Relaxed structures: FePtNi

Biaxial strain was applied to FePtNi in the (0001) plane. Positive strain is tensile. The atoms and the rest of the lattice relaxed, so that the only stress is the imposed one.

FePtNi (P3m1), -0.5% biaxial strain in the (0001) plane, spin-polarized, relaxed in PBE (VASP):
{"group": "P3m1", "cell": {"a": 2.66, "c": 6.385}, "sites": [["Fe", "1a", 0, 0, 0.3203], ["Ni", "1b", "1/3", "2/3", 0.0144], ["Pt", "1c", "2/3", "1/3", 0.6653]]}

FePtNi (P3m1), -1% biaxial strain in the (0001) plane, spin-polarized, relaxed in PBE (VASP):
{"group": "P3m1", "cell": {"a": 2.647, "c": 6.408}, "sites": [["Fe", "1a", 0, 0, 0.3203], ["Ni", "1b", "1/3", "2/3", 0.0144], ["Pt", "1c", "2/3", "1/3", 0.6654]]}

FePtNi (P3m1), -1.5% biaxial strain in the (0001) plane, spin-polarized, relaxed in PBE (VASP):
{"group": "P3m1", "cell": {"a": 2.633, "c": 6.43}, "sites": [["Fe", "1a", 0, 0, 0.3203], ["Ni", "1b", "1/3", "2/3", 0.0143], ["Pt", "1c", "2/3", "1/3", 0.6654]]}

FePtNi (P3m1), -1.5% biaxial strain in the (0001) plane, other dimensions held, spin-polarized, relaxed in PBE (VASP):
{"group": "P3m1", "cell": {"a": 2.633, "c": 6.362}, "sites": [["Fe", "1a", 0, 0, 0.3201], ["Ni", "1b", "1/3", "2/3", 0.0143], ["Pt", "1c", "2/3", "1/3", 0.6656]]}
